Relaxed structures: TaW2Al6

In TaW2Al6, every Ta atom was replaced by Ti, Nb or Mo. Each began in the structure of TaW2Al6, and the atoms and the lattice relaxed within its symmetry.

TaW2Al6 (C222), unstable to distortion according to a learned potential, relaxed in PBEsol (VASP):
{"group": "C222", "cell": {"a": 4.89, "b": 8.431, "c": 6.796}, "sites": [["Al", "4g", 0, 0.1676, 0], ["Al", "8l", 0.2479, 0.4124, 0.3399], ["Ta", "2b", 0, 0.5, 0], ["W", "4k", 0.25, 0.25, 0.675]]}

TaW2Al6 (C222), unstable to distortion according to a learned potential, relaxed in LDA (GPAW):
{"group": "C222", "cell": {"a": 4.85, "b": 8.366, "c": 6.752}, "sites": [["Al", "4g", 0, 0.1679, 0], ["Al", "8l", 0.2476, 0.4123, 0.34], ["Ta", "2b", 0, 0.5, 0], ["W", "4k", 0.25, 0.25, 0.6749]]}

TaW2Al6 (C222), unstable to distortion according to a learned potential, relaxed in OFR2 (VASP):
{"group": "C222", "cell": {"a": 4.886, "b": 8.418, "c": 6.787}, "sites": [["Al", "4g", 0, 0.1669, 0], ["Al", "8l", 0.2484, 0.4122, 0.3401], ["Ta", "2b", 0, 0.5, 0], ["W", "4k", 0.25, 0.25, 0.6753]]}

TaW2Al6 (C222), unstable to distortion according to a learned potential, relaxed in r2SCAN+rVV10 (VASP):
{"group": "C222", "cell": {"a": 4.888, "b": 8.423, "c": 6.784}, "sites": [["Al", "4g", 0, 0.1667, 0], ["Al", "8l", 0.2488, 0.4123, 0.3404], ["Ta", "2b", 0, 0.5, 0], ["W", "4k", 0.25, 0.25, 0.6754]]}

TiW2Al6 (C222), unstable to distortion according to a learned potential, relaxed in PBEsol (VASP):
{"group": "C222", "cell": {"a": 4.866, "b": 8.432, "c": 6.801}, "sites": [["Al", "4g", 0, 0.1732, 0], ["Al", "8l", 0.2467, 0.4129, 0.3396], ["Ti", "2b", 0, 0.5, 0], ["W", "4k", 0.25, 0.25, 0.675]]}

TiW2Al6 (C222), unstable to distortion according to a learned potential, relaxed in OFR2 (VASP):
{"group": "C222", "cell": {"a": 4.868, "b": 8.412, "c": 6.794}, "sites": [["Al", "4g", 0, 0.1725, 0], ["Al", "8l", 0.2475, 0.4125, 0.3403], ["Ti", "2b", 0, 0.5, 0], ["W", "4k", 0.25, 0.25, 0.6761]]}

NbW2Al6 (C222), unstable to distortion according to a learned potential, relaxed in r2SCAN (VASP):
{"group": "C222", "cell": {"a": 4.887, "b": 8.459, "c": 6.815}, "sites": [["Al", "4g", 0, 0.1688, 0], ["Al", "8l", 0.2485, 0.4126, 0.3399], ["Nb", "2b", 0, 0.5, 0], ["W", "4k", 0.25, 0.25, 0.6736]]}

NbW2Al6 (C222), unstable to distortion according to a learned potential, relaxed in OFR2 (VASP):
{"group": "C222", "cell": {"a": 4.87, "b": 8.431, "c": 6.807}, "sites": [["Al", "4g", 0, 0.1689, 0], ["Al", "8l", 0.2481, 0.4124, 0.3398], ["Nb", "2b", 0, 0.5, 0], ["W", "4k", 0.25, 0.25, 0.6735]]}

MoW2Al6 (C222), unstable to distortion according to a learned potential, relaxed in PBEsol (VASP):
{"group": "C222", "cell": {"a": 4.805, "b": 8.373, "c": 6.764}, "sites": [["Al", "4g", 0, 0.171, 0], ["Al", "8l", 0.2462, 0.4167, 0.3313], ["Mo", "2b", 0, 0.5, 0], ["W", "4k", 0.25, 0.25, 0.6622]]}

MoW2Al6 (C222), unstable to distortion according to a learned potential, relaxed in LDA (GPAW):
{"group": "C222", "cell": {"a": 4.772, "b": 8.313, "c": 6.713}, "sites": [["Al", "4g", 0, 0.171, 0], ["Al", "8l", 0.2461, 0.4166, 0.3314], ["Mo", "2b", 0, 0.5, 0], ["W", "4k", 0.25, 0.25, 0.6625]]}

MoW2Al6 (C222), unstable to distortion according to a learned potential, relaxed in OFR2 (VASP):
{"group": "C222", "cell": {"a": 4.798, "b": 8.361, "c": 6.758}, "sites": [["Al", "4g", 0, 0.1709, 0], ["Al", "8l", 0.2467, 0.4168, 0.3313], ["Mo", "2b", 0, 0.5, 0], ["W", "4k", 0.25, 0.25, 0.662]]}

MoW2Al6 (C222), unstable to distortion according to a learned potential, relaxed in r2SCAN+rVV10 (VASP):
{"group": "C222", "cell": {"a": 4.8, "b": 8.364, "c": 6.755}, "sites": [["Al", "4g", 0, 0.1707, 0], ["Al", "8l", 0.2468, 0.4167, 0.3317], ["Mo", "2b", 0, 0.5, 0], ["W", "4k", 0.25, 0.25, 0.6623]]}
